Relaxed structures: PtCu3Sn4

In PtCu3Sn4, every Cu atom was replaced by Li, Ag or Au. Each began in the structure of PtCu3Sn4, and the atoms and the lattice relaxed within its symmetry.

PtCu3Sn4 (P2/m), relaxed in PBEsol (GPAW):
{"group": "P2/m", "cell": {"a": 5.14, "b": 4.143, "c": 7.056, "beta": 90.16}, "sites": [["Cu", "1a", 0, 0, 0], ["Cu", "1d", 0.5, 0, 0], ["Cu", "1f", 0, 0.5, 0.5], ["Pt", "1h", 0.5, 0.5, 0.5], ["Sn", "2m", 0.2439, 0, 0.3335], ["Sn", "2n", 0.2542, 0.5, 0.8408]]}

PtLi3Sn4 (P2/m), held on the lattice of PtCu3Sn4, relaxed in PBEsol (GPAW):
{"group": "P2/m", "cell": {"a": 5.14, "b": 4.143, "c": 7.055, "beta": 90.17}, "sites": [["Li", "1a", 0, 0, 0], ["Li", "1d", 0.5, 0, 0], ["Li", "1f", 0, 0.5, 0.5], ["Pt", "1h", 0.5, 0.5, 0.5], ["Sn", "2m", 0.2517, 0, 0.3409], ["Sn", "2n", 0.2732, 0.5, 0.8378]]}
